Relaxed structures: ScIrCo4

In ScIrCo4, every Ir atom was replaced by Pt or Au. Each began in the structure of ScIrCo4, and the atoms and the lattice relaxed within its symmetry.

ScIrCo4 (F-43m), spin-polarized, relaxed in r2SCAN+rVV10:
{"group": "F-43m", "cell": {"a": 6.712}, "sites": [["Co", "16e", 0.1261, 0.1261, 0.6261], ["Ir", "4c", 0.25, 0.25, 0.25], ["Sc", "4a", 0, 0, 0]]}

ScIrCo4 (F-43m), spin-polarized, relaxed in HISS:
{"group": "F-43m", "cell": {"a": 6.888}, "sites": [["Co", "16e", 0.1261, 0.1261, 0.6261], ["Ir", "4c", 0.25, 0.25, 0.25], ["Sc", "4a", 0, 0, 0]]}

ScPtCo4 (F-43m), spin-polarized, relaxed in PBEsol:
{"group": "F-43m", "cell": {"a": 6.7}, "sites": [["Co", "16e", 0.1246, 0.1246, 0.6246], ["Pt", "4c", 0.25, 0.25, 0.25], ["Sc", "4a", 0, 0, 0]]}

ScPtCo4 (F-43m), spin-polarized, relaxed in r2SCAN+rVV10:
{"group": "F-43m", "cell": {"a": 6.747}, "sites": [["Co", "16e", 0.1258, 0.1258, 0.6258], ["Pt", "4c", 0.25, 0.25, 0.25], ["Sc", "4a", 0, 0, 0]]}

ScAuCo4 (F-43m), spin-polarized, relaxed in r2SCAN+rVV10:
{"group": "F-43m", "cell": {"a": 6.811}, "sites": [["Au", "4c", 0.25, 0.25, 0.25], ["Co", "16e", 0.1258, 0.1258, 0.6258], ["Sc", "4a", 0, 0, 0]]}

ScAuCo4 (F-43m), spin-polarized, relaxed in HISS:
{"group": "F-43m", "cell": {"a": 7.008}, "sites": [["Au", "4c", 0.25, 0.25, 0.25], ["Co", "16e", 0.129, 0.129, 0.629], ["Sc", "4a", 0, 0, 0]]}

ScAuCo4 (F-43m), spin-polarized, relaxed in HSE06:
{"group": "F-43m", "cell": {"a": 6.978}, "sites": [["Au", "4c", 0.25, 0.25, 0.25], ["Co", "16e", 0.1291, 0.1291, 0.6291], ["Sc", "4a", 0, 0, 0]]}
